Computed properties of Zr4Ti2Ni9 (Cm)

This crystal was derived from Ti2Ni3 (C2/m) by replacing 66.7% of the Ti by Nb in an ordered pattern, then replacing Nb by Zr.

Structure relaxed by r2SCAN in our DFT code. Also run on that structure: the hybrid HSE06 (our DFT code). Relaxed separately: PBEsol (our DFT code) and the machine-learned potential MACE-MPA-0.

Computing times, on virtual CPUs of a shared AMD EPYC server
Method | k-points | One run
r2SCAN (our DFT code) | 6×6×6 | 2.2 min on 2 CPUs
r2SCAN (VASP) | 6×6×6 | not given
PBEsol (our DFT code) | 6×6×6 | 2.8 min on 1 CPU
r2SCAN (our DFT code, second run) | 6×6×6 | 2 min on 2 CPUs
HSE06 (our DFT code) | 6×6×6 | 2.8 min on 12 CPUs
MACE-MPA-0 | n/a | under 1 s on 1 CPU
One run is the wall time to compute the 15-atom cell from scratch, at fixed geometry with those k-points, plus any analysis of its bands, orbitals and charges, which differs between methods.

The properties listed below are for a state with no moment on Ni. HSE06 tends to make a metal's bands too wide and its moments too large, so a GGA is often nearer to measurement. The density of states is a broadened average over interpolated bands, and can be 20% or more from the value at the Fermi level itself.

Method | Formation energy (eV/atom) | Volume per atom (Å³) | Density of states within 0.4 eV of E_F (states/eV per atom)
r2SCAN | −0.279 | 14.14 | 0.76
HSE06 | n/a | n/a | 0.58
PBEsol | −0.324 | 13.85 | 0.82
MACE-MPA-0 | −0.296 | 14.43 | n/a

It has no band gap in r2SCAN, and the states at the Fermi level are mainly Ni d, Zr d and Ti d. It has none in HSE06 either.

data_Zr4Ti2Ni9
_symmetry_space_group_name_H-M 'Cm'
_symmetry_Int_Tables_number 8
_cell_length_a 8.563
_cell_length_b 11.469
_cell_length_c 6.051
_cell_angle_alpha 90
_cell_angle_beta 134.46
_cell_angle_gamma 90
loop_
_atom_site_label
_atom_site_fract_x
_atom_site_fract_y
_atom_site_fract_z
Zr1 0.0969 0.3296 0.2126
Zr2 0.0857 0 0.1894
Ti1 0.2264 0.3346 0.794
Zr3 0.2338 0 0.7887
Ni1 0.1621 0.1698 0.9854
Ni2 0.6771 0 0.0041
Ni3 0.3704 0.1664 0.6013
Ni4 0.858 0 0.5961
Ni5 0.4761 0.329 0.4039
Ni6 0.4816 0 0.4274